Relaxed structures: InAlGa2O6

In InAlGa2O6, every O atom was replaced by S or Se. Each began in the structure of InAlGa2O6, and the atoms and the lattice relaxed within its symmetry.

InAlGa2O6 (Cm), relaxed in rMS-RPBEl (VASP):
{"group": "Cm", "cell": {"a": 12.561, "b": 3.118, "c": 5.97, "beta": 103.2}, "sites": [["Al", "2a", 0.3461, 0, 0.6902], ["Ga", "2a", 0.086, 0, 0.7939], ["Ga", "2a", 0.399, 0.5, 0.1953], ["In", "2a", 0.1551, 0.5, 0.3221], ["O", "2a", 0.0024, 0.5, 0.7397], ["O", "2a", 0.1689, 0, 0.0896], ["O", "2a", 0.1819, 0, 0.5912], ["O", "2a", 0.3345, 0.5, 0.4534], ["O", "2a", 0.3448, 0.5, 0.8791], ["O", "2a", 0.4814, 0, 0.2455]]}

InAlGa2O6 (Cm), relaxed in LDA (CP2K):
{"group": "Cm", "cell": {"a": 12.304, "b": 3.078, "c": 5.894, "beta": 103.45}, "sites": [["Al", "2a", 0.3453, 0, 0.6897], ["Ga", "2a", 0.087, 0, 0.7941], ["Ga", "2a", 0.396, 0.5, 0.1945], ["In", "2a", 0.1548, 0.5, 0.3209], ["O", "2a", 0.002, 0.5, 0.7418], ["O", "2a", 0.1745, 0, 0.0907], ["O", "2a", 0.1819, 0, 0.5887], ["O", "2a", 0.3351, 0.5, 0.4578], ["O", "2a", 0.3425, 0.5, 0.8769], ["O", "2a", 0.481, 0, 0.2449]]}

InAlGa2S6 (Cm), relaxed in HSE06 (our DFT code):
{"group": "Cm", "cell": {"a": 15.871, "b": 3.698, "c": 7.096, "beta": 102.21}, "sites": [["Al", "2a", 0.1565, 0.5, 0.3115], ["Ga", "2a", 0.0922, 0, 0.8008], ["Ga", "2a", 0.4159, 0.5, 0.1988], ["In", "2a", 0.3423, 0, 0.6797], ["S", "2a", 0.0002, 0.5, 0.2624], ["S", "2a", 0.009, 0.5, 0.76], ["S", "2a", 0.1675, 0, 0.5511], ["S", "2a", 0.1711, 0, 0.1096], ["S", "2a", 0.3222, 0.5, 0.9104], ["S", "2a", 0.323, 0.5, 0.4156]]}

InAlGa2S6 (Cm), relaxed in r2SCAN (our DFT code):
{"group": "Cm", "cell": {"a": 15.866, "b": 3.697, "c": 7.105, "beta": 102.2}, "sites": [["Al", "2a", 0.1565, 0.5, 0.3105], ["Ga", "2a", 0.0921, 0, 0.8006], ["Ga", "2a", 0.4161, 0.5, 0.1983], ["In", "2a", 0.342, 0, 0.6794], ["S", "2a", 0.0002, 0.5, 0.2635], ["S", "2a", 0.0089, 0.5, 0.7619], ["S", "2a", 0.1673, 0, 0.5515], ["S", "2a", 0.1714, 0, 0.1083], ["S", "2a", 0.322, 0.5, 0.9114], ["S", "2a", 0.3235, 0.5, 0.4147]]}

InAlGa2S6 (Cm), relaxed in rMS-RPBEl (VASP):
{"group": "Cm", "cell": {"a": 16.063, "b": 3.719, "c": 7.172, "beta": 102.11}, "sites": [["Al", "2a", 0.1543, 0.5, 0.3108], ["Ga", "2a", 0.0935, 0, 0.8008], ["Ga", "2a", 0.4155, 0.5, 0.1948], ["In", "2a", 0.3441, 0, 0.6743], ["S", "2a", 0.0106, 0.5, 0.7702], ["S", "2a", 0.1674, 0, 0.5499], ["S", "2a", 0.1698, 0, 0.1105], ["S", "2a", 0.3224, 0.5, 0.4121], ["S", "2a", 0.3238, 0.5, 0.9068], ["S", "2a", 0.4987, 0, 0.2698]]}

InAlGa2S6 (Cm), relaxed in LDA (CP2K):
{"group": "Cm", "cell": {"a": 15.53, "b": 3.652, "c": 7.021, "beta": 101.73}, "sites": [["Al", "2a", 0.3439, 0, 0.6988], ["Ga", "2a", 0.0828, 0, 0.8124], ["Ga", "2a", 0.4079, 0.5, 0.2039], ["In", "2a", 0.1575, 0.5, 0.3309], ["S", "2a", 0.1782, 0, 0.5936], ["S", "2a", 0.1806, 0, 0.0959], ["S", "2a", 0.3233, 0.5, 0.8978], ["S", "2a", 0.3343, 0.5, 0.456], ["S", "2a", 0.4921, 0, 0.2019], ["S", "2a", 0.4994, 0, 0.7088]]}

InAlGa2Se6 (Cm), relaxed in HSE06 (our DFT code):
{"group": "Cm", "cell": {"a": 16.8, "b": 3.87, "c": 7.462, "beta": 101.76}, "sites": [["Al", "2a", 0.152, 0.5, 0.3009], ["Ga", "2a", 0.091, 0, 0.7933], ["Ga", "2a", 0.4172, 0.5, 0.1877], ["In", "2a", 0.3459, 0, 0.6649], ["Se", "2a", 0.0078, 0.5, 0.8025], ["Se", "2a", 0.167, 0, 0.5462], ["Se", "2a", 0.1751, 0, 0.1019], ["Se", "2a", 0.3217, 0.5, 0.4056], ["Se", "2a", 0.323, 0.5, 0.9001], ["Se", "2a", 0.4994, 0, 0.2968]]}

InAlGa2Se6 (Cm), relaxed in r2SCAN (our DFT code):
{"group": "Cm", "cell": {"a": 16.788, "b": 3.873, "c": 7.48, "beta": 101.77}, "sites": [["Al", "2a", 0.3473, 0, 0.6992], ["Ga", "2a", 0.0827, 0, 0.8122], ["Ga", "2a", 0.4092, 0.5, 0.2062], ["In", "2a", 0.1552, 0.5, 0.3343], ["Se", "2a", 0.0004, 0.5, 0.7042], ["Se", "2a", 0.1772, 0, 0.0982], ["Se", "2a", 0.1777, 0, 0.5947], ["Se", "2a", 0.3249, 0.5, 0.8991], ["Se", "2a", 0.333, 0.5, 0.4527], ["Se", "2a", 0.4925, 0, 0.1992]]}

InAlGa2Se6 (Cm), relaxed in rMS-RPBEl (VASP):
{"group": "Cm", "cell": {"a": 17.112, "b": 3.892, "c": 7.503, "beta": 101.47}, "sites": [["Al", "2a", 0.3508, 0, 0.6979], ["Ga", "2a", 0.081, 0, 0.8142], ["Ga", "2a", 0.4098, 0.5, 0.2066], ["In", "2a", 0.152, 0.5, 0.3386], ["Se", "2a", 0.0008, 0.5, 0.6991], ["Se", "2a", 0.1746, 0, 0.1007], ["Se", "2a", 0.1783, 0, 0.5977], ["Se", "2a", 0.3272, 0.5, 0.8971], ["Se", "2a", 0.3331, 0.5, 0.4535], ["Se", "2a", 0.4924, 0, 0.1946]]}

InAlGa2Se6 (Cm), relaxed in LDA (CP2K):
{"group": "Cm", "cell": {"a": 16.355, "b": 3.843, "c": 7.417, "beta": 101.84}, "sites": [["Al", "2a", 0.3454, 0, 0.7043], ["Ga", "2a", 0.0824, 0, 0.8172], ["Ga", "2a", 0.4092, 0.5, 0.2066], ["In", "2a", 0.1563, 0.5, 0.3359], ["Se", "2a", 0.1784, 0, 0.5964], ["Se", "2a", 0.1819, 0, 0.1013], ["Se", "2a", 0.3188, 0.5, 0.9019], ["Se", "2a", 0.3346, 0.5, 0.4583], ["Se", "2a", 0.4936, 0, 0.1839], ["Se", "2a", 0.4995, 0, 0.6944]]}
